Orthorhombic NiCu2Al3 from first principles

This crystal was built from CoCu2Al3 (Fmm2; itself made from Al2Cu by substitution) by replacing Co by Ni.

Method
VASP relaxed the cell in PBEsol, with PBE PAW potentials (Al, Ni, Cu), a 500 eV cutoff, Gaussian smearing of 0.1 eV. A copy was also relaxed with the machine-learned potential SevenNet-l3i5.

Computing times, on virtual CPUs of a shared server
Method | k-points | One run
PBEsol (VASP) | 10×10×10 | 3.7 min on 1 CPU
LAK (VASP) | 10×10×10 | 6.7 min on 4 CPUs
SevenNet-l3i5 | n/a | under 1 s on 1 CPU
One run is the wall time to compute the 6-atom cell from scratch, at fixed geometry with those k-points, plus any analysis of its bands, orbitals and charges, which differs between methods.

A machine-learned potential finds that this structure, once disturbed, distorts and gains at least 94 meV per atom. The density of states is a broadened average over interpolated bands, and can be 20% or more from the value at the Fermi level itself. The properties listed below are for a state with no moment on Ni.

Structure
The crystal is orthorhombic (Fmm2). Its primitive cell in POSCAR format:
NiCu2Al3
1.0
0 4.3671 4.015
2.3957 0 4.015
2.3957 4.3671 0
Al Ni Cu
3 1 2
Direct
0.8555 0.1692 0.8308
0.1692 0.8555 0.1445
0.6845 0.6845 0.3155
0.2601 0.2601 0.7399
0.2654 0.2654 0.2346
0.7654 0.7654 0.7346

Properties
Property | Method and value
Formation energy (eV/atom) | PBEsol gives −0.164, SevenNet-l3i5 gives −0.214
Volume per atom (Å³) | PBEsol gives 14.00, SevenNet-l3i5 gives 13.79
Density of states at E_F (states/eV per atom) | PBEsol gives 0.43

It has no band gap in PBEsol.

Stability
At 0 K, SevenNet-l3i5 finds almost no stiffness against one strain.